Au3Sn2Bi2 (C2/m)

The starting structure is a calculated one from the Alexandria database (agm003308462).

We optimised the atoms and lattice with plane-wave r2SCAN in our DFT code, keeping the symmetry. For comparison we relaxed it with PBEsol (our DFT code) and the hybrid HISS (our DFT code).

Computing times, on virtual CPUs of a shared AMD EPYC server
Method | k-points | One run
r2SCAN (our DFT code) | 9×9×6 | 2.4 min on 4 CPUs
r2SCAN (VASP) | 9×9×6 | not given
PBEsol (our DFT code) | 9×9×6 | 1.9 min on 1 CPU
mBEEF (VASP) | 9×9×6 | not given
r2SCAN+rVV10 (our DFT code) | 9×9×6 | 1.8 min on 4 CPUs
HSE06 (our DFT code) | 9×9×6 | 53 s on 16 CPUs
HISS (our DFT code) | 9×9×6 | 51 s on 16 CPUs
One run is the wall time to compute the 7-atom cell from scratch, at fixed geometry with those k-points, plus any analysis of its bands, orbitals and charges, which differs between methods.

HISS tends to make a metal's bands too wide and its moments too large, so a GGA is often nearer to measurement. HISS is a doubly range-separated hybrid on PBE, with exact exchange only at middle range. The density of states is a broadened average over interpolated bands, and can be 20% or more from the value at the Fermi level itself.

Monoclinic, C2/m (No. 12), with a = 12.853 Å, b = 4.369 Å, c = 7.530 Å, β = 120.4°
Sn 4i (0.3640, 0, 0.015)
Au 2a (0, 0, 0), 4i (0.2601, 0, 0.258)
Bi 4i (0.1209, 0, 0.477)

Method | Formation energy (eV/atom) | Bulk modulus (GPa) | Density of states within 0.4 eV of E_F (states/eV per atom) | Shear modulus (GPa)
r2SCAN | −0.059 | n/a | 0.38 | n/a
PBEsol | −0.114 | 70 | 0.40 | 17
HISS | n/a | n/a | 0.31 | n/a

The machine-learned potential SevenNet-0 has no result, as it relaxes the crystal to another structure.

At 0 K, PBEsol finds no imaginary vibration at the zone centre.